Relaxed structures: SrSnS3

One point defect at a time was put into SrSnS3: S interstitial; Sr interstitial. The perfect cell has 30 atoms. Its lattice was held, and the atoms relaxed.

A neutral S interstitial in SrSnS3 (Cmcm), 30-atom cell, relaxed in r2SCAN:
31
Lattice="5.7328 6.3461 0 -5.7328 6.3461 0 0 0 9.5306" pbc="T T T"
Sn -0.015 12.656 0.046
Sn -1.932 6.311 0.079
S 3.775 8.033 0.448
S -3.797 8.031 0.486
S -0.039 8.025 0.475
S 1.638 5.307 2.157
Sr -0.027 3.028 2.323
S -1.914 5.34 2.417
Sr -1.948 9.602 2.445
Sr 1.843 9.552 2.453
S 0.008 11.824 2.451
S 2.802 6.849 3.173
S -3.819 8.046 4.379
S -0.173 8.046 4.447
S -1.604 2.008 4.517
Sn -2.022 6.338 4.749
Sn 5.684 6.369 4.879
S 0.003 4.52 5.194
S -3.88 4.598 5.239
Sn 1.627 6.278 5.171
S 3.776 4.652 5.323
Sr 1.954 3.001 7.199
Sr -1.894 3.294 7.235
S -1.836 7.121 7.202
S 1.99 7.42 7.238
Sr -0.064 9.517 7.199
S -0.041 0.913 7.253
S -0.003 4.574 9.041
S 3.816 4.602 9.104
S -3.866 4.582 9.176
Sn 1.869 6.293 9.461

A neutral S interstitial in SrSnS3 (Cmcm), 30-atom cell, relaxed in PBEsol:
31
Lattice="5.7024 6.2028 0 -5.7024 6.2028 0 0 0 9.5156" pbc="T T T"
Sn 5.678 6.18 0.033
Sn -1.925 6.161 0.093
S -0.05 7.891 0.448
S 3.734 7.905 0.433
S -3.759 7.897 0.457
S 1.587 5.179 2.156
Sr -0.019 2.878 2.336
S -1.876 5.179 2.413
Sr 1.821 9.328 2.447
Sr -1.937 9.417 2.448
S 0.04 11.602 2.452
S 2.8 6.676 3.154
S -3.785 7.913 4.395
S -1.639 2.001 4.528
S -0.166 7.902 4.452
Sn -2.011 6.177 4.723
Sn 5.647 6.234 4.89
S 0.008 4.337 5.147
S -3.879 4.447 5.204
Sn 1.608 6.134 5.162
S 3.759 4.511 5.3
S -0.065 0.936 7.241
Sr 1.963 2.942 7.188
Sr -1.89 3.303 7.217
S -1.79 6.921 7.181
S 2.024 7.276 7.226
Sr -0.058 9.305 7.189
S 0.004 4.405 9.073
S 3.794 4.46 9.119
S -3.864 4.436 9.189
Sn 1.85 6.155 9.439

A neutral Sr interstitial in SrSnS3 (Cmcm), 30-atom cell, relaxed in r2SCAN:
{"group": "Amm2", "cell": {"a": 9.531, "b": 11.466, "c": 12.692}, "sites": [["S", "2a", 0, 0, 0.5983], ["S", "2b", 0.5, 0, 0.737], ["S", "4c", 0.2192, 0, 0.2981], ["S", "4c", 0.2901, 0, 0.0179], ["S", "4d", 0, 0.1636, 0.0904], ["S", "4e", 0.5, 0.2119, 0.2313], ["S", "8f", 0.1996, 0.1642, 0.8075], ["S", "8f", 0.2908, 0.1613, 0.5245], ["Sn", "4c", 0.2503, 0, 0.6671], ["Sn", "8f", 0.2366, 0.1832, 0.1674], ["Sr", "2a", 0, 0, 0.9141], ["Sr", "2b", 0.5, 0, 0.1635], ["Sr", "2b", 0.5, 0, 0.4344], ["Sr", "4d", 0, 0.1632, 0.4183], ["Sr", "4e", 0.5, 0.165, 0.918]]}

A neutral Sr interstitial in SrSnS3 (Cmcm), 30-atom cell, relaxed in PBEsol:
{"group": "Amm2", "cell": {"a": 9.516, "b": 11.405, "c": 12.406}, "sites": [["S", "2a", 0, 0, 0.5911], ["S", "2b", 0.5, 0, 0.7291], ["S", "4c", 0.2289, 0, 0.3065], ["S", "4c", 0.2966, 0, 0.0222], ["S", "4d", 0, 0.1633, 0.0908], ["S", "4e", 0.5, 0.2281, 0.2085], ["S", "8f", 0.2027, 0.1644, 0.8114], ["S", "8f", 0.2808, 0.1654, 0.5176], ["Sn", "4c", 0.2416, 0, 0.67], ["Sn", "8f", 0.2394, 0.1804, 0.1651], ["Sr", "2a", 0, 0, 0.9156], ["Sr", "2b", 0.5, 0, 0.1882], ["Sr", "2b", 0.5, 0, 0.4756], ["Sr", "4d", 0, 0.1642, 0.4124], ["Sr", "4e", 0.5, 0.1671, 0.9151]]}
